Relaxed structures: LiCuAl10O16

One point defect at a time was put into LiCuAl10O16: O vacancy (site 1 of 6); Al vacancy (site 2 of 5); F interstitial. The perfect cell has 28 atoms. Its lattice was held, and the atoms relaxed.

A neutral O vacancy (site 1 of 6) in LiCuAl10O16 (P2/m), 28-atom cell, relaxed in PBEsol:
27
Lattice="0 -5.6339 -0.0045 -5.6708 0 0 0 -0.0063 -7.9518" pbc="T T T"
O -4.244 -4.358 -7.855
O -1.427 -4.358 -7.855
Cu -2.835 -2.797 -7.882
Al 0 -1.372 -7.011
O -2.835 -5.566 -6.035
Al -4.268 -4.163 -5.965
Al -1.403 -4.163 -5.965
O 0 -2.895 -6.048
O 0 -5.559 -5.878
O -2.835 -2.928 -5.745
Al -2.835 -1.37 -4.865
O -4.319 -4.319 -4.075
O -1.352 -4.319 -4.075
Li 0 -2.81 -3.979
Al 0 -5.615 -3.937
O -4.325 -1.297 -3.86
O -1.346 -1.297 -3.86
Al -2.835 -4.271 -3.077
O -2.835 -2.724 -2.189
Al -4.248 -1.515 -1.998
Al -1.422 -1.515 -1.998
O 0 -2.723 -1.904
O -2.835 -0.087 -1.929
Al 0 -4.374 -1.051
O -4.243 -1.258 -0.133
O -1.427 -1.258 -0.133
Al -2.835 -5.606 -0.02

A neutral Al vacancy (site 2 of 5) in LiCuAl10O16 (P2/m), 28-atom cell, spin-polarized, relaxed in PBEsol:
{"group": "P2/m", "cell": {"a": 5.634, "b": 5.671, "c": 7.952, "beta": 90.09}, "sites": [["Al", "1b", 0, 0.5, 0], ["Al", "2m", 0.2511, 0, 0.1232], ["Al", "2n", 0.2528, 0.5, 0.3797], ["Al", "4o", 0.2435, 0.2405, 0.7374], ["Cu", "1e", 0.5, 0.5, 0], ["Li", "1g", 0.5, 0, 0.5], ["O", "2m", 0.0207, 0, 0.7677], ["O", "2m", 0.4761, 0, 0.7649], ["O", "2n", 0.0097, 0.5, 0.7608], ["O", "2n", 0.4781, 0.5, 0.7539], ["O", "4o", 0.2406, 0.2665, 0.9916], ["O", "4o", 0.2578, 0.255, 0.5111]]}

A neutral F interstitial in LiCuAl10O16 (P2/m), 28-atom cell, spin-polarized, relaxed in PBEsol:
29
Lattice="0 -5.6339 -0.0045 -5.6708 0 0 0 -0.0063 -7.9518" pbc="T T T"
Al -2.82 -5.639 -7.947
O -1.411 -4.369 -7.855
O -4.165 -4.283 -7.731
Al -0.024 -1.4 -6.974
O -2.803 -5.567 -6.038
O -0.005 -2.918 -6.041
O -0.01 -5.565 -5.906
Al -4.253 -4.164 -5.939
Al -1.399 -4.186 -5.925
O -2.814 -2.903 -5.868
Al -2.821 -1.37 -4.895
O -4.277 -4.356 -4.195
O -1.368 -4.313 -4.054
Li -0.007 -2.828 -3.956
Al -5.666 -0.004 -3.977
O -4.298 -1.331 -3.876
O -1.334 -1.324 -3.946
Al -2.866 -4.25 -3.021
O -2.736 -2.623 -2.121
O -0.095 -0.146 -2.058
F -4.241 -4.188 -1.99
Al -4.27 -1.463 -2.002
Al -1.409 -1.419 -2.041
O -2.732 -0.154 -1.894
O -0.095 -2.61 -1.818
Al -5.628 -4.226 -1.001
O -4.241 -1.254 -0.083
Cu -2.821 -2.824 -0.017
O -1.523 -1.356 -0.008
